Relaxed structures: SnSi2Ge3

Films of SnSi2Ge3 with (010) faces were cut to different thicknesses. Hydrogen caps every broken bond. Indices refer to the conventional cell of the ordered crystal (Imm2). On the cubic axes of the simpler crystal in which Si and Sn aren't told apart, (010) is of the type {110}. The in-plane lattice was held at the bulk's, and all atoms relaxed.

The (010) surface of SnSi2Ge3 (Imm2), 6.1 Å film, hydrogen-capped, relaxed in PBEsol (GPAW):
10
Lattice="4.0482 0 0 0 5.7389 0 0 0 19.7278" pbc="T T F"
H 0 5.125 6.473
H 2.024 1.915 6.715
Si 2.024 2.916 7.845
Ge 0 4.23 7.756
Sn 0 0.041 9.864
Ge 2.024 1.648 9.864
Si 2.024 2.916 11.882
Ge 0 4.23 11.972
H 2.024 1.915 13.013
H 0 5.125 13.255

The (010) surface of SnSi2Ge3 (Imm2), 12.1 Å film, hydrogen-capped, relaxed in PBEsol (GPAW):
16
Lattice="4.0482 0 0 0 5.7389 0 0 0 25.7984" pbc="T T F"
H 0 5.108 6.466
H 2.024 1.898 6.721
Si 2.024 2.903 7.849
Ge 0 4.216 7.752
Sn 0 0.024 9.867
Ge 2.024 1.64 9.879
Si 2.024 2.893 11.919
Ge 0 4.24 12.016
Ge 2.024 1.37 13.783
Si 0 0.023 13.879
Sn 2.024 2.894 15.931
Ge 0 4.509 15.92
Si 0 0.034 17.949
Ge 2.024 1.347 18.046
H 0 4.767 19.077
H 2.024 2.239 19.332

The (010) surface of SnSi2Ge3 (Imm2), 18.2 Å film, hydrogen-capped, relaxed in PBEsol (GPAW):
22
Lattice="4.0482 0 0 0 5.7389 0 0 0 31.8691" pbc="T T F"
H 0 5.105 6.468
H 2.024 1.893 6.718
Si 2.024 2.897 7.847
Ge 0 4.21 7.753
Sn 0 0.018 9.869
Ge 2.024 1.633 9.877
Si 2.024 2.886 11.917
Ge 0 4.232 12.019
Ge 2.024 1.362 13.78
Si 0 0.016 13.884
Sn 2.024 2.882 15.935
Ge 0 4.505 15.935
Si 0 0.016 17.986
Ge 2.024 1.362 18.089
Ge 0 4.232 19.85
Si 2.024 2.886 19.952
Sn 0 0.018 22
Ge 2.024 1.633 21.992
Si 2.024 2.897 24.022
Ge 0 4.21 24.117
H 2.024 1.893 25.151
H 0 5.105 25.401
